Relaxed structures: Sc4AgCu2Zn

In Sc4AgCu2Zn, one Cu atom in 8 was replaced by Cd or Pt. All runs used one cell of 32 atoms, in which the atoms and the lattice relaxed.

Sc4AgCu2Zn (R-3m), relaxed in HISS:
{"group": "R-3m", "cell": {"a": 4.711, "c": 23.138}, "sites": [["Ag", "3a", 0, 0, 0], ["Cu", "6c", 0, 0, 0.2488], ["Sc", "6c", 0, 0, 0.1264], ["Sc", "6c", 0, 0, 0.3765], ["Zn", "3b", 0, 0, 0.5]]}

Cd substituting for Cu in Sc4AgCu2Zn (R-3m), 1 in 8, relaxed in r2SCAN:
{"group": "R3m", "cell": {"a": 9.397, "c": 23.112}, "sites": [["Ag", "3a", 0, 0, 0.9957], ["Ag", "9b", 0.171, 0.3419, 0.3354], ["Cd", "3a", 0, 0, 0.7474], ["Cu", "3a", 0, 0, 0.2453], ["Cu", "9b", 0.1692, 0.3384, 0.5834], ["Cu", "9b", 0.1695, 0.339, 0.0865], ["Sc", "3a", 0, 0, 0.127], ["Sc", "3a", 0, 0, 0.3747], ["Sc", "3a", 0, 0, 0.6177], ["Sc", "3a", 0, 0, 0.876], ["Sc", "9b", 0.0019, 0.501, 0.8742], ["Sc", "9b", 0.0094, 0.5047, 0.1284], ["Sc", "9b", 0.1694, 0.3389, 0.9564], ["Sc", "9b", 0.174, 0.348, 0.709], ["Zn", "3a", 0, 0, 0.4971], ["Zn", "9b", 0.0003, 0.5002, 0.4997]]}

Cd substituting for Cu in Sc4AgCu2Zn (R-3m), 1 in 8, relaxed in PBEsol:
{"group": "R3m", "cell": {"a": 9.312, "c": 22.914}, "sites": [["Ag", "3a", 0, 0, 0.0053], ["Ag", "9b", 0.0097, 0.5048, 0.9976], ["Cd", "3a", 0, 0, 0.2531], ["Cu", "3a", 0, 0, 0.7557], ["Cu", "9b", 0.0062, 0.5031, 0.7498], ["Cu", "9b", 0.0069, 0.5035, 0.2464], ["Sc", "3a", 0, 0, 0.1246], ["Sc", "3a", 0, 0, 0.3825], ["Sc", "3a", 0, 0, 0.6255], ["Sc", "3a", 0, 0, 0.8735], ["Sc", "9b", 0.006, 0.503, 0.3768], ["Sc", "9b", 0.0152, 0.5076, 0.6242], ["Sc", "9b", 0.1674, 0.3348, 0.459], ["Sc", "9b", 0.171, 0.342, 0.2048], ["Zn", "3a", 0, 0, 0.5035], ["Zn", "9b", 0.0004, 0.5002, 0.5002]]}

Cd substituting for Cu in Sc4AgCu2Zn (R-3m), 1 in 8, relaxed in r2SCAN+SOC:
{"group": "R3m", "cell": {"a": 9.396, "c": 23.111}, "sites": [["Ag", "3a", 0, 0, 0.0043], ["Ag", "9b", 0.0086, 0.5043, 0.9979], ["Cd", "3a", 0, 0, 0.2526], ["Cu", "3a", 0, 0, 0.7548], ["Cu", "9b", 0.0052, 0.5026, 0.75], ["Cu", "9b", 0.0058, 0.5029, 0.2468], ["Sc", "3a", 0, 0, 0.1241], ["Sc", "3a", 0, 0, 0.3823], ["Sc", "3a", 0, 0, 0.6254], ["Sc", "3a", 0, 0, 0.8731], ["Sc", "9b", 0.0055, 0.5028, 0.3769], ["Sc", "9b", 0.0147, 0.5074, 0.6243], ["Sc", "9b", 0.1676, 0.3352, 0.4591], ["Sc", "9b", 0.1713, 0.3427, 0.2049], ["Zn", "3a", 0, 0, 0.503], ["Zn", "9b", 0.1667, 0.3335, 0.8336]]}

Cd substituting for Cu in Sc4AgCu2Zn (R-3m), 1 in 8, relaxed in HSE06:
{"group": "R3m", "cell": {"a": 9.469, "c": 23.269}, "sites": [["Ag", "3a", 0, 0, 0.0024], ["Ag", "9b", 0.0066, 0.5033, 0.9982], ["Cd", "3a", 0, 0, 0.2516], ["Cu", "3a", 0, 0, 0.7541], ["Cu", "9b", 0.0033, 0.5017, 0.7505], ["Cu", "9b", 0.0034, 0.5017, 0.2476], ["Sc", "3a", 0, 0, 0.1231], ["Sc", "3a", 0, 0, 0.381], ["Sc", "3a", 0, 0, 0.6249], ["Sc", "3a", 0, 0, 0.873], ["Sc", "9b", 0.0041, 0.502, 0.3767], ["Sc", "9b", 0.0125, 0.5062, 0.6248], ["Sc", "9b", 0.1678, 0.3357, 0.4591], ["Sc", "9b", 0.1716, 0.3431, 0.2055], ["Zn", "3a", 0, 0, 0.5016], ["Zn", "9b", 0.1669, 0.3338, 0.8336]]}

Cd substituting for Cu in Sc4AgCu2Zn (R-3m), 1 in 8, relaxed in HISS:
{"group": "R3m", "cell": {"a": 9.469, "c": 23.257}, "sites": [["Ag", "3a", 0, 0, 0.9977], ["Ag", "9b", 0.1699, 0.3399, 0.3351], ["Cd", "3a", 0, 0, 0.7483], ["Cu", "3a", 0, 0, 0.2462], ["Cu", "9b", 0.1683, 0.3366, 0.0854], ["Cu", "9b", 0.1683, 0.3367, 0.5831], ["Sc", "3a", 0, 0, 0.1272], ["Sc", "3a", 0, 0, 0.3751], ["Sc", "3a", 0, 0, 0.6188], ["Sc", "3a", 0, 0, 0.8768], ["Sc", "9b", 0.0023, 0.5012, 0.8741], ["Sc", "9b", 0.0096, 0.5048, 0.128], ["Sc", "9b", 0.1687, 0.3374, 0.9565], ["Sc", "9b", 0.1728, 0.3457, 0.7087], ["Zn", "3a", 0, 0, 0.4983], ["Zn", "9b", 0.0004, 0.5002, 0.4998]]}

Pt substituting for Cu in Sc4AgCu2Zn (R-3m), 1 in 8, relaxed in r2SCAN:
{"group": "R3m", "cell": {"a": 9.356, "c": 22.981}, "sites": [["Ag", "3a", 0, 0, 0.9994], ["Ag", "9b", 0.0013, 0.5007, 0.9997], ["Cu", "3a", 0, 0, 0.246], ["Cu", "9b", 0.1669, 0.3337, 0.5823], ["Cu", "9b", 0.1671, 0.3343, 0.085], ["Pt", "3a", 0, 0, 0.7507], ["Sc", "3a", 0, 0, 0.1258], ["Sc", "3a", 0, 0, 0.377], ["Sc", "3a", 0, 0, 0.624], ["Sc", "3a", 0, 0, 0.8732], ["Sc", "9b", 0.0003, 0.5001, 0.6234], ["Sc", "9b", 0.0006, 0.5003, 0.3768], ["Sc", "9b", 0.1673, 0.3345, 0.2067], ["Sc", "9b", 0.1674, 0.3348, 0.4598], ["Zn", "3a", 0, 0, 0.4997], ["Zn", "9b", 0.1689, 0.3378, 0.8343]]}

Pt substituting for Cu in Sc4AgCu2Zn (R-3m), 1 in 8, relaxed in PBEsol:
{"group": "R3m", "cell": {"a": 9.274, "c": 22.784}, "sites": [["Ag", "3a", 0, 0, 0.9988], ["Ag", "9b", 0.0002, 0.5001, 0], ["Cu", "3a", 0, 0, 0.2455], ["Cu", "9b", 0.1672, 0.3344, 0.5822], ["Cu", "9b", 0.1675, 0.3351, 0.0855], ["Pt", "3a", 0, 0, 0.7505], ["Sc", "3a", 0, 0, 0.1256], ["Sc", "3a", 0, 0, 0.3767], ["Sc", "3a", 0, 0, 0.6237], ["Sc", "3a", 0, 0, 0.8731], ["Sc", "9b", 0.1667, 0.3334, 0.7101], ["Sc", "9b", 0.1669, 0.3337, 0.9568], ["Sc", "9b", 0.1672, 0.3343, 0.4599], ["Sc", "9b", 0.1672, 0.3344, 0.2068], ["Zn", "3a", 0, 0, 0.4993], ["Zn", "9b", 0.169, 0.3379, 0.8343]]}

Pt substituting for Cu in Sc4AgCu2Zn (R-3m), 1 in 8, relaxed in r2SCAN+SOC:
{"group": "R3m", "cell": {"a": 9.354, "c": 22.978}, "sites": [["Ag", "3a", 0, 0, 0.0008], ["Ag", "9b", 0.1673, 0.3347, 0.3336], ["Cu", "3a", 0, 0, 0.7544], ["Cu", "9b", 0.0006, 0.5003, 0.751], ["Cu", "9b", 0.0012, 0.5006, 0.2482], ["Pt", "3a", 0, 0, 0.2494], ["Sc", "3a", 0, 0, 0.127], ["Sc", "3a", 0, 0, 0.376], ["Sc", "3a", 0, 0, 0.623], ["Sc", "3a", 0, 0, 0.8743], ["Sc", "9b", 0.0014, 0.5007, 0.1266], ["Sc", "9b", 0.0018, 0.5009, 0.8736], ["Sc", "9b", 0.1668, 0.3336, 0.7099], ["Sc", "9b", 0.1671, 0.3341, 0.9565], ["Zn", "3a", 0, 0, 0.5004], ["Zn", "9b", 0.0051, 0.5026, 0.4989]]}

Pt substituting for Cu in Sc4AgCu2Zn (R-3m), 1 in 8, relaxed in HSE06:
{"group": "R3m", "cell": {"a": 9.424, "c": 23.136}, "sites": [["Ag", "3a", 0, 0, 0.0004], ["Ag", "9b", 0.1672, 0.3344, 0.3336], ["Cu", "3a", 0, 0, 0.754], ["Cu", "9b", 0.0002, 0.5001, 0.751], ["Cu", "9b", 0.0007, 0.5004, 0.2486], ["Pt", "3a", 0, 0, 0.249], ["Sc", "3a", 0, 0, 0.127], ["Sc", "3a", 0, 0, 0.3752], ["Sc", "3a", 0, 0, 0.6231], ["Sc", "3a", 0, 0, 0.8744], ["Sc", "9b", 0.0013, 0.5006, 0.1264], ["Sc", "9b", 0.0027, 0.5014, 0.874], ["Sc", "9b", 0.1671, 0.3342, 0.7096], ["Sc", "9b", 0.1676, 0.3352, 0.9567], ["Zn", "3a", 0, 0, 0.5002], ["Zn", "9b", 0.0042, 0.5021, 0.4991]]}

Pt substituting for Cu in Sc4AgCu2Zn (R-3m), 1 in 8, relaxed in HISS:
{"group": "R3m", "cell": {"a": 9.42, "c": 23.129}, "sites": [["Ag", "3a", 0, 0, 0.0003], ["Ag", "9b", 0.167, 0.334, 0.3334], ["Cu", "3a", 0, 0, 0.7539], ["Cu", "9b", 0.0001, 0.5001, 0.7508], ["Cu", "9b", 0.0006, 0.5003, 0.2489], ["Pt", "3a", 0, 0, 0.2491], ["Sc", "3a", 0, 0, 0.1271], ["Sc", "3a", 0, 0, 0.3754], ["Sc", "3a", 0, 0, 0.623], ["Sc", "3a", 0, 0, 0.8743], ["Sc", "9b", 0.0014, 0.5007, 0.1265], ["Sc", "9b", 0.0028, 0.5014, 0.8739], ["Sc", "9b", 0.167, 0.334, 0.7097], ["Sc", "9b", 0.1676, 0.3351, 0.9565], ["Zn", "3a", 0, 0, 0.5001], ["Zn", "9b", 0.0041, 0.502, 0.4991]]}
